Relaxed structures: YPdAs

One point defect at a time was put into YPdAs: N interstitial; He interstitial. The perfect cell has 24 atoms. Its lattice was held, and the atoms relaxed.

A neutral N interstitial in YPdAs (P4/nmm), 24-atom cell, relaxed in r2SCAN:
25
Lattice="0 8.2502 0 -8.2502 0 0 4.1251 4.1251 6.9498" pbc="T T T"
Pd -6.065 2.003 0.032
Pd -6.065 6.247 0.032
Pd -3.992 8.25 0.033
Pd 0.032 8.25 0.104
Pd -8.047 4.125 0.154
Pd -4.115 4.125 0.16
As -0.015 2.102 1.75
As -0.015 6.148 1.75
As -4.09 2.049 1.918
As -4.09 6.201 1.918
Y -6.138 4.125 2.25
Y -2.043 4.125 2.238
Y -6.174 8.25 2.244
Y -2.03 8.25 2.234
N 0.854 8.25 4.042
Y 0.024 6.291 4.743
Y 0.024 10.209 4.743
Y -4.051 6.145 4.82
Y -4.051 10.355 4.82
As -2.002 4.125 5.145
As 2.063 4.125 5.144
As -2.134 8.25 5.218
As 2.246 8.25 5.364
Pd 2.093 6.22 6.89
Pd 2.093 10.28 6.89

A neutral N interstitial in YPdAs (P4/nmm), 24-atom cell, relaxed in PBEsol:
25
Lattice="0 8.1486 0 -8.1486 0 0 4.0743 4.0743 6.8766" pbc="T T T"
Pd -5.999 1.986 0.043
Pd -5.999 6.162 0.043
Pd -8.018 4.074 0.122
Pd -4.051 4.074 0.123
Pd -3.942 8.149 0.06
Pd 0.039 8.149 0.092
As 0.013 2.082 1.706
As 0.013 6.067 1.706
As -4.007 2.021 1.857
As -4.007 6.128 1.857
Y -6.045 4.074 2.241
Y -2.002 4.074 2.255
Y -6.069 8.149 2.251
Y -1.938 8.149 2.28
N 0.709 8.149 3.935
Y -4.009 6.084 4.734
Y 0.021 6.169 4.678
Y 0.021 10.128 4.678
Y -4.009 10.213 4.734
As -1.99 4.074 5.143
As 2.054 4.074 5.121
As -2.1 8.149 5.238
As 2.165 8.149 5.267
Pd 2.074 6.136 6.845
Pd 2.074 10.161 6.845

A neutral He interstitial in YPdAs (P4/nmm), 24-atom cell, relaxed in r2SCAN:
{"group": "I-4m2", "cell": {"a": 8.25, "c": 13.9}, "sites": [["As", "8i", 0, 0.2454, 0.3703], ["As", "8i", 0, 0.251, 0.8666], ["He", "2c", 0, 0.5, 0.25], ["Pd", "2a", 0, 0, 0], ["Pd", "2b", 0, 0, 0.5], ["Pd", "4f", 0, 0.5, 0.0057], ["Pd", "8g", 0.2477, 0.2477, 0], ["Y", "8i", 0, 0.2448, 0.1561], ["Y", "8i", 0, 0.2509, 0.6558]]}

A neutral He interstitial in YPdAs (P4/nmm), 24-atom cell, relaxed in PBEsol:
{"group": "I-4m2", "cell": {"a": 8.149, "c": 13.753}, "sites": [["As", "8i", 0, 0.2458, 0.3725], ["As", "8i", 0, 0.2512, 0.8696], ["He", "2c", 0, 0.5, 0.25], ["Pd", "2a", 0, 0, 0], ["Pd", "2b", 0, 0, 0.5], ["Pd", "4f", 0, 0.5, 0.0052], ["Pd", "8g", 0.2485, 0.2485, 0], ["Y", "8i", 0, 0.2446, 0.1582], ["Y", "8i", 0, 0.2508, 0.6584]]}
